Cubic Ca3MgO from first principles

Ca3MgO was built from Ba3MgO (Pm-3m) by replacing Ba by Ca.

Structure relaxed by r2SCAN in our DFT code. Relaxed separately: PBEsol (our DFT code).

Computing times, on virtual CPUs of a shared AMD EPYC server
Method | k-points | One run
r2SCAN (our DFT code) | 7×7×7 | 19 s on 1 CPU
PBEsol (our DFT code) | 7×7×7 | 15 s on 1 CPU
MS0 (VASP) | 7×7×7 | not given
r2SCAN+D3(BJ) (GPAW) | 7×7×7 | not given
HSE06 (our DFT code) | 6×6×6 | 64 s on 2 CPUs
HISS (our DFT code) | 6×6×6 | 63 s on 2 CPUs
One run is the wall time to compute the 5-atom cell from scratch, at fixed geometry with those k-points, plus any analysis of its bands, orbitals and charges, which differs between methods.

The plasma energy is the unscreened one, from the bands' slopes on the Fermi surface, which was sampled on a fine grid of its own, and not on the k-mesh. It is not the plasmon's energy, which is shifted by transitions between bands. Among metals that have been measured, Drude fits to optical data mostly come within 10% of such values for simple and noble metals. They are up to about 40% lower for transition metals and their compounds, and lower still for strongly correlated ones. The resistivity is only the part that phonons cause in a perfect, ordered crystal, by the Boltzmann equation with harmonic phonons and no thermal expansion. In tests, half of 74 compounds measured 1.1 to 2 times r2SCAN's value, or 1.2 to 2.1 times PBEsol's, in part from their defects. A quarter measured more, carbides often several times as much, and a few about a third less than was computed. Oxides are less sure: in IrO₂, both functionals give only about a quarter of a clean crystal's value.

The crystal is cubic (Pm-3m). Its primitive cell in POSCAR format:
Ca3MgO
1.0
4.9592 0 0
0 4.9592 0
0 0 4.9592
O Mg Ca
1 1 3
Direct
0.5 0.5 0.5
0 0 0
0 0.5 0.5
0.5 0 0.5
0.5 0.5 0

Formation energy (eV/atom): r2SCAN gives −1.239, PBEsol gives −1.182
Volume per atom (Å³): r2SCAN gives 24.39, PBEsol gives 23.77
Resistivity from phonons at 300 K (mean over directions), in μΩ cm: r2SCAN gives 15.8, PBEsol gives 21.1
Drude plasma energy (mean over directions), in eV: r2SCAN gives 3.87, PBEsol gives 3.59

It has no band gap in r2SCAN, and the states at the Fermi level are mainly Ca d, Ca s and Mg p. It has none in HSE06 or HISS either.

At 0 K, r2SCAN finds no imaginary vibration in a supercell of 40 atoms.